Relaxed structures: Ta3N5

Films of Ta3N5 with (001) faces were cut to different thicknesses. Each has the bulk's composition, and bare surfaces. The in-plane lattice was held at the bulk's, and all atoms relaxed.

The (001) surface of Ta3N5 (Cmcm), 20.7 Å film, relaxed in PBE (VASP):
32
Lattice="5.5137 0 0 -1.3837 3.6529 0 0 0 32.4593" pbc="T T F"
N 1.2 2.543 6.48
Ta 1.398 0.529 6.729
N 3.838 3.543 7.159
Ta 2.401 2.998 8.317
N 2.369 0.898 8.4
N 3.709 3.494 9.827
N 1.18 2.535 10.248
Ta 1.321 0.5 10.491
Ta 2.834 3.162 11.623
N 2.984 1.13 11.827
N 0.458 0.174 12.285
N 1.849 2.789 13.648
Ta 1.908 0.723 13.66
N 0.455 0.172 14.995
N 2.978 1.128 15.472
Ta 2.844 3.166 15.6
Ta 1.286 0.487 16.86
N 1.152 2.525 16.988
N 3.675 3.481 17.464
N 2.281 0.864 18.811
Ta 2.222 2.93 18.799
N 3.672 3.479 20.174
N 1.146 2.523 20.632
Ta 1.296 0.491 20.837
Ta 2.809 3.153 21.968
N 2.95 1.117 22.212
N 0.421 0.159 22.632
Ta 1.729 0.655 24.142
N 1.761 2.755 24.059
N 0.291 0.11 25.3
Ta 2.732 3.124 25.731
N 2.93 1.11 25.979
